Monoclinic AlZr5C6 from first principles

AlZr5C6 was built from HfZr5C6 (C2/m) by replacing Hf by Al.

Method
The geometry is from r2SCAN (VASP, 520 eV cutoff) under symmetry constraints. Single-point runs followed with the hybrid HSE06 (VASP). Values from PBEsol (VASP) follow a separate relaxation.

Computing times, on virtual CPUs of a shared Intel Xeon server
Method | k-points | One run
r2SCAN (VASP) | 7×7×6 | not given
r2SCAN (GPAW) | 7×7×6 | 4.9 min on 8 CPUs
PBEsol (VASP) | 7×7×6 | not given
HSE06 (VASP) | 6×6×6 | not given
One run is the wall time to compute the 12-atom cell from scratch, at fixed geometry with those k-points, plus any analysis of its bands, orbitals and charges, which differs between methods. HSE06 (VASP) takes its exact exchange from every second k-point along each axis.

The formation energy's elemental references include diamond-cubic C. HSE06 tends to make a metal's bands too wide and its moments too large, so a GGA is often nearer to measurement. The density of states is a broadened average over interpolated bands, and can be 20% or more from the value at the Fermi level itself.

Structure
The crystal is monoclinic (C2/m). Its primitive cell in extended XYZ format, in Å:
12
Lattice="2.8624 -4.9456 -0.0026 2.8624 4.9456 -0.0026 -1.9166 0 5.3759" pbc="T T T"
C -0.009 0 4.03
C 3.817 0 1.341
C 0.949 1.643 1.327
C 2.859 -1.643 4.044
C 2.859 1.643 4.044
C 0.949 -1.643 1.327
Zr 1.904 0 2.685
Zr 2.862 -1.653 -0.003
Zr 2.862 1.653 -0.003
Zr 1.904 -3.303 2.685
Zr 1.904 3.303 2.685
Al 0 0 0

Properties
Property | Method and value
Formation energy (eV/atom) | r2SCAN gives −0.719, PBEsol gives −0.591
Volume per atom (Å³) | r2SCAN gives 12.68, PBEsol gives 12.37
Density of states within 0.4 eV of E_F (states/eV per atom) | r2SCAN gives 0.33, HSE06 gives 0.27, PBEsol gives 0.33

It has no band gap in r2SCAN, and the states at the Fermi level are mainly C p and Zr d. It has none in HSE06 either.

Stability
At 0 K, the machine-learned potential PET-MAD-S 1.6 finds no imaginary vibration at the zone centre.